Monoclinic RbNaI2O6 from first principles

RbNaI2O6 was derived from CsIO3 (Pmn21) by replacing Cs by Rb, then replacing 50% of the Rb by K in an ordered pattern, then replacing K by Na.

We optimised the atoms and lattice with plane-wave HSE06 in our DFT code, keeping the symmetry. For comparison we relaxed it with r2SCAN (our DFT code) and the machine-learned potential SevenNet-l3i5.

Computing times, on virtual CPUs of a shared AMD EPYC server
Method | k-points | One run
HSE06 (our DFT code) | 4×6×4 | 1.8 min on 2 CPUs
r2SCAN (our DFT code) | 4×6×4 | 65 s on 1 CPU
r2SCAN+rVV10 (our DFT code) | 4×6×4 | 57 s on 2 CPUs
HSE12s (our DFT code) | 3×4×3 | 72 s on 1 CPU
SevenNet-l3i5 | n/a | under 1 s on 1 CPU
One run is the wall time to compute the 10-atom cell from scratch, at fixed geometry with those k-points, plus any analysis of its bands, orbitals and charges, which differs between methods. Semilocal runs correct the energies, forces and stresses of HSE12s (our DFT code) for a coarse k-mesh, and a single run's time leaves them out.

A machine-learned potential finds that this structure, once disturbed, distorts and gains at least 11 meV per atom. Spin-orbit coupling is left out of the properties listed below, though the crystal holds I. The formation energy's elemental references include the I2 molecule.

The crystal is monoclinic (Pm). Its primitive cell in POSCAR format:
RbNaI2O6
1.0
6.265 0 0
0 4.6127 -0.2386
0 -0.3453 6.6764
O I Na Rb
6 2 1 1
Direct
0 0.9153 0.5644
0.5 0.0724 0.0317
0.2217 0.4947 0.3206
0.278 0.4481 0.8195
0.7783 0.4947 0.3206
0.722 0.4481 0.8195
0 0.5278 0.4918
0.5 0.4513 0.9922
0 0.1296 0.8994
0.5 0.0179 0.4731

At 0 K, HSE06 finds it unstable, with imaginary vibration at the zone centre (down to 40i cm⁻¹).

Property | HSE06 | r2SCAN | SevenNet-l3i5
Band gap (eV) | 4.13 | 3.03 | n/a
Formation energy (eV/atom) | −0.818 | −0.971 | −0.925
Volume per atom (Å³) | 19.24 | 18.41 | 19.15
Harmonic-mean electron mass (m_e) | n/a | 0.493 | n/a

In HSE06 the gap is direct. Local-orbital PBEsol in the program SIESTA disagrees on the harmonic-mean electron mass, giving 0.257 m_e. MS0 in the program VASP has no result, as its relaxation didn't settle in 14 steps.